Relaxed structures: SrSnO3

In SrSnO3, one Sn atom in 8 was replaced by Si, Sb or Pb. All runs used one cell of 40 atoms, in which the atoms and the lattice relaxed.

SrSnO3 (R-3c), relaxed in r2SCAN (our DFT code):
{"group": "R-3c", "cell": {"a": 5.75, "c": 13.9}, "sites": [["O", "18e", 0, 0.439, 0.75], ["Sn", "6b", 0, 0, 0], ["Sr", "6a", 0, 0, 0.25]]}

SrSnO3 (R-3c), relaxed in vdW-DF2 (VASP):
{"group": "R-3c", "cell": {"a": 5.928, "c": 14.245}, "sites": [["O", "18e", 0, 0.429, 0.75], ["Sn", "6b", 0, 0, 0], ["Sr", "6a", 0, 0, 0.25]]}

SrSnO3 (R-3c), relaxed in r2SCAN+rVV10 (our DFT code):
{"group": "R-3c", "cell": {"a": 5.736, "c": 13.849}, "sites": [["O", "18e", 0, 0.4386, 0.75], ["Sn", "6b", 0, 0, 0], ["Sr", "6a", 0, 0, 0.25]]}

Si substituting for Sn in SrSnO3 (R-3c), 1 in 8, relaxed in r2SCAN (our DFT code):
{"group": "R-3", "cell": {"a": 11.334, "c": 13.806}, "sites": [["O", "18f", 0.0119, 0.2805, 0.2362], ["O", "18f", 0.0126, 0.2314, 0.7392], ["O", "18f", 0.0423, 0.1654, 0.414], ["O", "18f", 0.0713, 0.9169, 0.923], ["Si", "3a", 0, 0, 0], ["Sn", "3b", 0, 0, 0.5], ["Sn", "9d", 0, 0.5, 0.5], ["Sn", "9e", 0, 0.5, 0], ["Sr", "6c", 0, 0, 0.2495], ["Sr", "18f", 0.0148, 0.5084, 0.7486]]}

Si substituting for Sn in SrSnO3 (R-3c), 1 in 8, relaxed in PBEsol (our DFT code):
{"group": "R-3", "cell": {"a": 11.327, "c": 13.783}, "sites": [["O", "18f", 0.0137, 0.2846, 0.2343], ["O", "18f", 0.0141, 0.2291, 0.7378], ["O", "18f", 0.0381, 0.1647, 0.4132], ["O", "18f", 0.0703, 0.9159, 0.923], ["Si", "3a", 0, 0, 0], ["Sn", "3b", 0, 0, 0.5], ["Sn", "9d", 0, 0.5, 0.5], ["Sn", "9e", 0, 0.5, 0], ["Sr", "6c", 0, 0, 0.2507], ["Sr", "18f", 0.0163, 0.5095, 0.7485]]}

Si substituting for Sn in SrSnO3 (R-3c), 1 in 8, relaxed in vdW-DF2 (VASP):
{"group": "R-3", "cell": {"a": 11.661, "c": 14.19}, "sites": [["O", "18f", 0.0146, 0.2863, 0.2334], ["O", "18f", 0.0148, 0.2281, 0.7375], ["O", "18f", 0.0367, 0.1646, 0.4127], ["O", "18f", 0.0691, 0.9152, 0.9234], ["Si", "3a", 0, 0, 0], ["Sn", "3b", 0, 0, 0.5], ["Sn", "9d", 0, 0.5, 0.5], ["Sn", "9e", 0, 0.5, 0], ["Sr", "6c", 0, 0, 0.2503], ["Sr", "18f", 0.0166, 0.51, 0.7484]]}

Si substituting for Sn in SrSnO3 (R-3c), 1 in 8, relaxed in r2SCAN+rVV10 (our DFT code):
{"group": "R-3", "cell": {"a": 11.305, "c": 13.759}, "sites": [["O", "18f", 0.012, 0.2808, 0.2361], ["O", "18f", 0.0128, 0.2312, 0.739], ["O", "18f", 0.0419, 0.1654, 0.414], ["O", "18f", 0.0713, 0.9169, 0.9229], ["Si", "3a", 0, 0, 0], ["Sn", "3b", 0, 0, 0.5], ["Sn", "9d", 0, 0.5, 0.5], ["Sn", "9e", 0, 0.5, 0], ["Sr", "6c", 0, 0, 0.2495], ["Sr", "18f", 0.0148, 0.5084, 0.7487]]}

Sb substituting for Sn in SrSnO3 (R-3c), 1 in 8, relaxed in r2SCAN (our DFT code):
{"group": "R-3", "cell": {"a": 11.543, "c": 13.964}, "sites": [["O", "18f", 0.0013, 0.2809, 0.2482], ["O", "18f", 0.0017, 0.2206, 0.7488], ["O", "18f", 0.0519, 0.889, 0.9181], ["O", "18f", 0.0521, 0.1665, 0.4166], ["Sb", "3a", 0, 0, 0], ["Sn", "3b", 0, 0, 0.5], ["Sn", "9d", 0, 0.5, 0.5], ["Sn", "9e", 0, 0.5, 0], ["Sr", "6c", 0, 0, 0.2531], ["Sr", "18f", 0.0019, 0.5004, 0.2487]]}

Sb substituting for Sn in SrSnO3 (R-3c), 1 in 8, relaxed in PBEsol (our DFT code):
{"group": "R-3", "cell": {"a": 11.545, "c": 13.922}, "sites": [["O", "18f", 0.0023, 0.2845, 0.2472], ["O", "18f", 0.0024, 0.2178, 0.7482], ["O", "18f", 0.0485, 0.1664, 0.4165], ["O", "18f", 0.0491, 0.8861, 0.918], ["Sb", "3a", 0, 0, 0], ["Sn", "3b", 0, 0, 0.5], ["Sn", "9d", 0, 0.5, 0.5], ["Sn", "9e", 0, 0.5, 0], ["Sr", "6c", 0, 0, 0.2536], ["Sr", "18f", 0.0014, 0.5001, 0.2484]]}

Sb substituting for Sn in SrSnO3 (R-3c), 1 in 8, relaxed in vdW-DF2 (VASP):
{"group": "R-3", "cell": {"a": 11.892, "c": 14.311}, "sites": [["O", "18f", 0.0022, 0.2862, 0.247], ["O", "18f", 0.0028, 0.2163, 0.748], ["O", "18f", 0.0468, 0.8844, 0.918], ["O", "18f", 0.047, 0.1665, 0.4165], ["Sb", "3a", 0, 0, 0], ["Sn", "3b", 0, 0, 0.5], ["Sn", "9d", 0, 0.5, 0.5], ["Sn", "9e", 0, 0.5, 0], ["Sr", "6c", 0, 0, 0.2531], ["Sr", "18f", 0.0014, 0.5002, 0.2486]]}

Sb substituting for Sn in SrSnO3 (R-3c), 1 in 8, relaxed in r2SCAN+rVV10 (our DFT code):
{"group": "R-3", "cell": {"a": 11.514, "c": 13.912}, "sites": [["O", "18f", 0.0012, 0.2811, 0.2483], ["O", "18f", 0.0016, 0.2202, 0.7489], ["O", "18f", 0.0517, 0.8886, 0.918], ["O", "18f", 0.052, 0.1665, 0.4166], ["Sb", "3a", 0, 0, 0], ["Sn", "3b", 0, 0, 0.5], ["Sn", "9d", 0, 0.5, 0.5], ["Sn", "9e", 0, 0.5, 0], ["Sr", "6c", 0, 0, 0.253], ["Sr", "18f", 0.0018, 0.5004, 0.2488]]}

Pb substituting for Sn in SrSnO3 (R-3c), 1 in 8, relaxed in r2SCAN (our DFT code):
{"group": "R-3", "cell": {"a": 11.547, "c": 13.974}, "sites": [["O", "18f", 0.0069, 0.7845, 0.2437], ["O", "18f", 0.0087, 0.7241, 0.7407], ["O", "18f", 0.0427, 0.8728, 0.913], ["O", "18f", 0.0629, 0.1675, 0.4178], ["Pb", "3a", 0, 0, 0], ["Sn", "3b", 0, 0, 0.5], ["Sn", "9d", 0, 0.5, 0.5], ["Sn", "9e", 0, 0.5, 0], ["Sr", "6c", 0, 0, 0.2472], ["Sr", "18f", 0.0081, 0.5025, 0.2511]]}

Pb substituting for Sn in SrSnO3 (R-3c), 1 in 8, relaxed in PBEsol (our DFT code):
{"group": "R-3", "cell": {"a": 11.554, "c": 13.926}, "sites": [["O", "18f", 0.0063, 0.7875, 0.2443], ["O", "18f", 0.0089, 0.7209, 0.7406], ["O", "18f", 0.0401, 0.8704, 0.9127], ["O", "18f", 0.0584, 0.1677, 0.418], ["Pb", "3a", 0, 0, 0], ["Sn", "3b", 0, 0, 0.5], ["Sn", "9d", 0, 0.5, 0.5], ["Sn", "9e", 0, 0.5, 0], ["Sr", "6c", 0, 0, 0.2471], ["Sr", "18f", 0.008, 0.5024, 0.2513]]}

Pb substituting for Sn in SrSnO3 (R-3c), 1 in 8, relaxed in vdW-DF2 (VASP):
{"group": "R-3", "cell": {"a": 11.91, "c": 14.346}, "sites": [["O", "18f", 0.0072, 0.7896, 0.244], ["O", "18f", 0.0102, 0.7198, 0.7393], ["O", "18f", 0.0382, 0.8683, 0.9115], ["O", "18f", 0.0574, 0.1682, 0.4186], ["Pb", "3a", 0, 0, 0], ["Sn", "3b", 0, 0, 0.5], ["Sn", "9d", 0, 0.5, 0.5], ["Sn", "9e", 0, 0.5, 0], ["Sr", "6c", 0, 0, 0.2465], ["Sr", "18f", 0.0086, 0.5026, 0.2512]]}

Pb substituting for Sn in SrSnO3 (R-3c), 1 in 8, relaxed in r2SCAN+rVV10 (our DFT code):
{"group": "R-3", "cell": {"a": 11.517, "c": 13.923}, "sites": [["O", "18f", 0.0072, 0.7846, 0.2434], ["O", "18f", 0.0089, 0.7242, 0.7405], ["O", "18f", 0.0424, 0.8725, 0.9131], ["O", "18f", 0.0631, 0.1674, 0.4177], ["Pb", "3a", 0, 0, 0], ["Sn", "3b", 0, 0, 0.5], ["Sn", "9d", 0, 0.5, 0.5], ["Sn", "9e", 0, 0.5, 0], ["Sr", "6c", 0, 0, 0.2474], ["Sr", "18f", 0.0082, 0.5024, 0.2511]]}
